Computed properties of BaTi2HfO6 (R3)

BaTi2HfO6 was built from BaFe2HfO6 (R32; itself made from LaAlO3 by substitution) by replacing Fe by Ti.

PBE: plane-wave DFT (VASP), gave the structure
PET-OMat-S: machine-learned potential, relaxed for itself

Computing times, on virtual CPUs of a shared server
Method | k-points | One run
PBE (VASP) | 7×7×7 | 7.7 min on 12 CPUs
PET-OMat-S | n/a | under 1 s on 1 CPU
One run is the wall time to compute the 10-atom cell from scratch, at fixed geometry with those k-points, plus any analysis of its bands, orbitals and charges, which differs between methods.

PBE often misses the gap of magnetic compounds like this one. Bulk BaTi2HfO6 was computed with one antiparallel order, which can lower its symmetry. At its relaxed geometry under PBE, the parallel order ends within 15 meV per magnetic atom, so the true order is left open.

Property | Method and value
Volume per atom (Å³) | PET-OMat-S gives 12.82
Bulk modulus (GPa) | PET-OMat-S gives 140

At 0 K, PET-OMat-S finds no imaginary vibration in a supercell of 80 atoms.

The crystal is trigonal (R3). Its primitive cell in extended XYZ format, in Å:
10
Lattice="-4.8653 -2.7602 1.5936 -4.8653 2.7602 1.5936 -4.8653 0 -3.1872" pbc="T T T"
O -9.514 1.204 0.929
O -9.514 -1.407 0.578
O -9.514 0.202 -1.507
O -7.235 -0.953 1.705
O -7.235 1.953 -0.028
O -7.235 -1 -1.677
Ti -10.965 0 0
Ti -3.627 0 0
Ba -0.174 0 0
Hf -7.965 0 0